Relaxed structures: YOs2Si2

In YOs2Si2, a fraction x of the Y atoms was replaced by Lu. Every composition used one cell of 10 atoms with 2 of these sites, and the atoms and the lattice relaxed.

YOs2Si2 (I4/mmm), relaxed in PBEsol (VASP):
{"group": "I4/mmm", "cell": {"a": 4.13, "c": 9.638}, "sites": [["Os", "4d", 0, 0.5, 0.25], ["Si", "4e", 0, 0, 0.3731], ["Y", "2a", 0, 0, 0]]}

YOs2Si2 (I4/mmm), relaxed in LDA (GPAW):
{"group": "I4/mmm", "cell": {"a": 4.095, "c": 9.589}, "sites": [["Os", "4d", 0, 0.5, 0.25], ["Si", "4e", 0, 0, 0.3732], ["Y", "2a", 0, 0, 0]]}

YOs2Si2 (I4/mmm), relaxed in optB88-vdW (CP2K):
{"group": "I4/mmm", "cell": {"a": 4.179, "c": 9.64}, "sites": [["Os", "4d", 0, 0.5, 0.25], ["Si", "4e", 0, 0, 0.3722], ["Y", "2a", 0, 0, 0]]}

LuOs2Si2 (I4/mmm), relaxed in PBEsol (VASP):
{"group": "I4/mmm", "cell": {"a": 4.112, "c": 9.529}, "sites": [["Lu", "2a", 0, 0, 0], ["Os", "4d", 0, 0.5, 0.25], ["Si", "4e", 0, 0, 0.3747]]}

LuOs2Si2 (I4/mmm), relaxed in LDA (GPAW):
{"group": "I4/mmm", "cell": {"a": 4.073, "c": 9.474}, "sites": [["Lu", "2a", 0, 0, 0], ["Os", "4d", 0, 0.5, 0.25], ["Si", "4e", 0, 0, 0.375]]}

LuOs2Si2 (started in I4/mmm), relaxed in optB88-vdW (CP2K):
{"group": "Fmmm", "cell": {"a": 5.882, "b": 5.884, "c": 9.513}, "sites": [["Lu", "4a", 0, 0, 0], ["Os", "8f", 0.25, 0.25, 0.25], ["Si", "8i", 0, 0, 0.3741]]}
